WSnS4 (C2/m)

The starting structure is that of WS2 (P6_3/mmc), with 1/2 of the W replaced by Sn in one ordered arrangement.

Method
Structure relaxed by r2SCAN+D3(BJ) in the program VASP. Also run on that structure: LDA (GPAW). Relaxed separately: rev-vdW-DF2 (Quantum ESPRESSO).

Computing times, on virtual CPUs of a shared Intel Xeon server
Method | k-points | One run
r2SCAN+D3(BJ) (VASP) | 8×5×8 | not given
rev-vdW-DF2 (Quantum ESPRESSO) | 8×5×8 | 3.5 min on 8 CPUs
LDA (GPAW) | 8×5×8 | not given
r2SCAN+rVV10 (VASP) | 8×5×8 | not given
SCAN+rVV10 (VASP) | 8×5×8 | not given
One run is the wall time to compute the 12-atom cell from scratch, at fixed geometry with those k-points, plus any analysis of its bands, orbitals and charges, which differs between methods.

The formation energy's elemental references include the S8 molecule. The density of states is a broadened average over interpolated bands, and can be 20% or more from the value at the Fermi level itself.

Structure
{"space_group": "C2/m (No. 12)", "abc_angstrom": [24.577, 3.363, 6.237], "angles": [90, 103.76, 90], "sites": [["S", "4i", 0.4394, 0, 0.1311], ["S", "4i", 0.1918, 0, 0.5633], ["S", "4i", 0.3128, 0, 0.0141], ["S", "4i", 0.0619, 0, 0.4276], ["Sn", "4i", 0.6289, 0, 0.2952], ["W", "4i", 0.1232, 0, 0.7844]]}

Properties
Method | Formation energy (eV/atom) | Volume per atom (Å³) | Density of states within 0.4 eV of E_F (states/eV per atom)
r2SCAN+D3(BJ) | −0.420 | 20.87 | 0.31
rev-vdW-DF2 | −0.435 | 20.95 | 0.39
LDA | n/a | n/a | 0.42

It has no band gap in r2SCAN+D3(BJ), and the states at the Fermi level are mainly W d and S p.